Relaxed structures: TiW4CN4

One point defect at a time was put into TiW4CN4: C vacancy; N vacancy (site 4 of 4). The perfect cell has 50 atoms. Its lattice was held, and the atoms relaxed.

TiW4CN4 (Amm2), relaxed in r2SCAN:
{"group": "Amm2", "cell": {"a": 2.833, "b": 2.88, "c": 24.876}, "sites": [["C", "2a", 0, 0, 0.3337], ["N", "2a", 0, 0, 0.1329], ["N", "2a", 0, 0, 0.5331], ["N", "2a", 0, 0, 0.7317], ["N", "2a", 0, 0, 0.9366], ["Ti", "2b", 0.5, 0, 0.4009], ["W", "2b", 0.5, 0, 0.1996], ["W", "2b", 0.5, 0, 0.5989], ["W", "2b", 0.5, 0, 0.8001], ["W", "2b", 0.5, 0, 0.9992]]}

TiW4CN4 (Amm2), relaxed in PBEsol:
{"group": "Amm2", "cell": {"a": 2.821, "b": 2.866, "c": 24.752}, "sites": [["C", "2a", 0, 0, 0.3339], ["N", "2a", 0, 0, 0.1329], ["N", "2a", 0, 0, 0.5329], ["N", "2a", 0, 0, 0.7319], ["N", "2a", 0, 0, 0.9361], ["Ti", "2b", 0.5, 0, 0.4012], ["W", "2b", 0.5, 0, 0.1996], ["W", "2b", 0.5, 0, 0.599], ["W", "2b", 0.5, 0, 0.8001], ["W", "2b", 0.5, 0, 0.999]]}

A neutral C vacancy in TiW4CN4 (Amm2), 50-atom cell, relaxed in r2SCAN:
49
Lattice="5.6653 2.8798 0 2.8327 -5.7595 0 -2.8327 -1.4399 -12.438" pbc="T T T"
W 1.416 -4.32 -12.42
W 4.251 -4.324 -12.416
W -1.422 -1.441 -12.415
W 1.422 -1.439 -12.415
W 4.247 -1.436 -12.416
N 0.001 -4.313 -10.858
N 2.832 -4.326 -10.858
N 0 -1.44 -10.856
N 2.833 -1.423 -10.84
N 2.832 1.423 -10.84
Ti 1.417 -5.766 -9.962
Ti -1.373 -2.882 -9.996
Ti 1.416 -2.874 -9.962
Ti 4.249 -2.88 -9.962
Ti 1.373 0.003 -9.996
C -0.031 -2.888 -8.288
C 5.667 -2.917 -8.291
C 2.831 -2.843 -8.291
C 0.031 0.008 -8.288
W 1.416 -4.32 -7.466
W 4.232 -4.295 -7.458
W 1.401 -1.475 -7.456
W 4.266 -1.465 -7.458
W -1.401 -1.405 -7.456
N 2.82 -4.318 -5.761
N 0 -1.44 -5.757
N 2.833 -1.438 -5.8
N 5.678 -1.441 -5.761
N 2.832 1.438 -5.8
W 1.422 -2.878 -4.959
W 4.249 -2.88 -4.971
W 7.076 -2.882 -4.959
W 1.417 0.002 -4.999
W 4.248 -0.002 -4.999
N 2.832 -2.88 -3.308
N 5.666 -2.88 -3.308
N 0.004 -0.001 -3.309
N 2.833 0 -3.318
N 5.661 0.001 -3.309
W 4.248 -4.326 -2.458
W 1.419 -1.447 -2.457
W 4.25 -1.433 -2.458
W 7.082 -1.44 -2.465
W 4.246 1.447 -2.457
N 2.835 -4.319 -0.819
N 2.834 -1.437 -0.818
N 5.663 -1.441 -0.819
N 2.832 1.437 -0.818
N 5.665 1.44 -0.821

A neutral C vacancy in TiW4CN4 (Amm2), 50-atom cell, relaxed in PBEsol:
49
Lattice="5.6418 2.8662 0 2.8209 -5.7324 0 -2.8209 -1.4331 -12.3761" pbc="T T T"
W 1.41 -4.299 -12.354
W 4.233 -4.303 -12.35
W 4.229 -1.43 -12.35
W -1.416 -1.434 -12.35
W 1.416 -1.432 -12.35
N 0.001 -4.293 -10.792
N 2.82 -4.306 -10.792
N 0 -1.433 -10.79
N 2.822 -1.418 -10.775
N 2.82 1.418 -10.775
Ti 1.413 -5.738 -9.92
Ti -1.375 -2.868 -9.946
Ti 1.408 -2.861 -9.92
Ti 4.231 -2.866 -9.92
Ti 1.375 0.002 -9.946
C -0.03 -2.874 -8.251
C 5.643 -2.9 -8.255
C 2.819 -2.832 -8.255
C 0.03 0.008 -8.251
W 1.41 -4.299 -7.431
W 4.216 -4.276 -7.422
W 1.396 -1.466 -7.42
W 4.247 -1.457 -7.422
W -1.396 -1.401 -7.42
N 2.821 -1.429 -5.775
N 2.821 1.429 -5.775
N 2.81 -4.297 -5.741
N 0 -1.433 -5.737
N 5.653 -1.435 -5.741
W 1.41 0.001 -4.971
W 4.232 -0.001 -4.971
W 1.416 -2.865 -4.937
W 4.231 -2.866 -4.948
W 7.046 -2.867 -4.937
N 2.82 -2.866 -3.293
N 5.642 -2.867 -3.293
N 0.006 0 -3.293
N 2.821 0 -3.3
N 5.636 0 -3.293
W 7.052 -1.433 -2.454
W 4.231 -4.304 -2.449
W 1.412 -1.438 -2.448
W 4.232 -1.428 -2.449
W 4.229 1.438 -2.448
N 2.822 -4.299 -0.811
N 2.821 -1.431 -0.81
N 5.64 -1.434 -0.811
N 2.821 1.431 -0.81
N 5.642 1.433 -0.813

A neutral N vacancy (site 4 of 4) in TiW4CN4 (Amm2), 50-atom cell, relaxed in r2SCAN:
49
Lattice="5.6653 2.8798 0 2.8327 -5.7595 0 -2.8327 -1.4399 -12.438" pbc="T T T"
W 1.42 -4.33 -12.411
W 1.412 -1.429 -12.411
W 4.249 -1.44 -12.415
N 0.001 -4.339 -10.853
N 2.836 -4.319 -10.852
N -0.003 -1.44 -10.852
N 2.832 -1.42 -10.853
Ti 1.456 -5.744 -9.967
Ti -1.378 -2.898 -9.965
Ti 1.416 -2.88 -9.978
Ti 4.211 -2.861 -9.965
Ti 1.376 -0.016 -9.967
C 0.004 -2.884 -8.299
C 2.829 -2.876 -8.299
C 5.665 -2.891 -8.33
C 0 0 -8.296
C 2.833 0.012 -8.33
W 1.415 -4.321 -7.463
W 4.249 -4.319 -7.471
W -1.417 -1.441 -7.471
W 1.418 -1.439 -7.463
W 4.249 -1.44 -7.467
N 2.834 -4.318 -5.766
N -0.001 -1.441 -5.766
N 2.831 -1.434 -5.764
N 5.667 -1.446 -5.764
N 2.833 1.44 -5.763
W 1.416 -2.88 -4.971
W 4.245 -2.879 -4.965
W 7.082 -2.881 -4.962
W 1.416 0.001 -4.962
W 4.253 -0.001 -4.965
N 2.829 -2.877 -3.303
N 5.665 -2.882 -3.304
N 0 0 -3.302
N 2.833 0.002 -3.304
N 5.669 -0.003 -3.303
W 4.248 -4.315 -2.463
W 1.418 -1.44 -2.46
W 4.249 -1.44 -2.462
W 7.08 -1.44 -2.46
W 4.25 1.436 -2.463
N 2.827 -4.347 -0.804
N 2.85 -1.456 -0.825
N 5.648 -1.424 -0.825
N 2.833 1.44 -0.832
N 5.671 1.467 -0.804
W 7.07 -2.878 -0.006
W 1.428 -0.001 -0.006

A neutral N vacancy (site 4 of 4) in TiW4CN4 (Amm2), 50-atom cell, relaxed in PBEsol:
49
Lattice="5.6418 2.8662 0 2.8209 -5.7324 0 -2.8209 -1.4331 -12.3761" pbc="T T T"
W 1.415 -4.309 -12.346
W 1.406 -1.424 -12.346
W 4.231 -1.433 -12.35
N 0.002 -4.319 -10.789
N 2.833 -4.298 -10.789
N -0.012 -1.434 -10.789
N 2.819 -1.414 -10.789
Ti 1.446 -5.718 -9.921
Ti -1.378 -2.883 -9.92
Ti 1.41 -2.866 -9.933
Ti 4.199 -2.85 -9.92
Ti 1.374 -0.014 -9.921
C 0.003 -2.87 -8.262
C 2.818 -2.863 -8.262
C 5.642 -2.877 -8.289
C 0 0 -8.26
C 2.821 0.011 -8.289
W 1.409 -4.301 -7.426
W 4.232 -4.298 -7.432
W -1.411 -1.434 -7.432
W 1.412 -1.432 -7.426
W 4.231 -1.433 -7.429
N 2.822 -4.299 -5.744
N -0.001 -1.433 -5.744
N 2.819 -1.428 -5.742
N 5.644 -1.438 -5.742
N 2.821 1.433 -5.739
W 1.41 -2.866 -4.948
W 4.228 -2.864 -4.942
W 7.052 -2.868 -4.938
W 1.411 0.001 -4.938
W 4.235 -0.002 -4.942
N 2.817 -2.864 -3.287
N 5.641 -2.869 -3.288
N 0 0 -3.285
N 2.822 0.002 -3.288
N 5.646 -0.002 -3.287
W 4.231 -4.298 -2.451
W 1.412 -1.433 -2.45
W 7.051 -1.434 -2.45
W 4.232 1.432 -2.451
W 4.231 -1.433 -2.449
N 2.816 -4.322 -0.797
N 2.837 -1.448 -0.815
N 5.625 -1.418 -0.815
N 2.821 1.433 -0.822
N 5.647 1.455 -0.797
W 7.043 -2.865 -0.007
W 1.42 -0.001 -0.007
